Tetragonal Rb2Mg2SbBi from first principles

Rb2Mg2SbBi was derived from K2Mg2SbBi (P4mm; itself made from KMgSb by substitution) by replacing K by Rb.

Structure relaxed by PBE in the program VASP. Also run on that structure: G0W0@PBE (ABINIT) and r2SCAN+SOC (VASP). Relaxed separately: the machine-learned potential PET-OMat-S.

Computing times, on virtual CPUs of a shared server
Method | k-points | One run
PBE (VASP) | 5×5×3 | not given
r2SCAN+SOC (VASP) | 5×5×3 | not given
HSE06@PBE (GPAW) | 3×3×2 | 67 s on 2 CPUs
G0W0@PBE (ABINIT) | 2×2×1 | not given
PET-OMat-S | n/a | under 1 s on 1 CPU
One run is the wall time to compute the 6-atom cell from scratch, at fixed geometry with those k-points, plus any analysis of its bands, orbitals and charges, which differs between methods.

The G0W0@PBE gap is rough, as its k-mesh is coarse.

The crystal is tetragonal (P4mm). Its primitive cell in POSCAR format:
Rb2Mg2SbBi
1.0
4.9641 0 0
0 4.9641 0
0 0 8.7374
Mg Rb Sb Bi
2 2 1 1
Direct
0 0.5 0.0032
0.5 0 0.0032
0.5 0.5 0.65
0 0 0.3461
0.5 0.5 0.1903
0 0 0.807

Property | Method and value
Band gap (eV) | PBE gives 0.66, G0W0@PBE gives 0.97, r2SCAN+SOC gives 0.76
Formation energy (eV/atom) | PBE gives −0.525, PET-OMat-S gives −0.508
Volume per atom (Å³) | PBE gives 35.88, PET-OMat-S gives 36.02
Bulk modulus (GPa) | PBE gives 19, PET-OMat-S gives 18
Harmonic-mean electron mass (m_e) | PBE gives 0.090
Harmonic-mean hole mass (m_e) | PBE gives 0.46
Shear modulus (GPa) | PBE gives 12, PET-OMat-S gives 12
Highest TO phonon at Γ (cm⁻¹) | PBE gives 243, PET-OMat-S gives 239

In PBE the gap is nearly direct; the valence edge is mainly Bi p and Sb p; the conduction edge is mainly Bi s, Sb s and Rb s. The hybrid HSE06@PBE in the program GPAW disagrees on the band gap, giving 1.22 eV. PBEsol+D3 in the program GPAW disagrees on the volume per atom, giving 33.31 Å³.

At 0 K, PBE finds no imaginary vibration at the zone centre.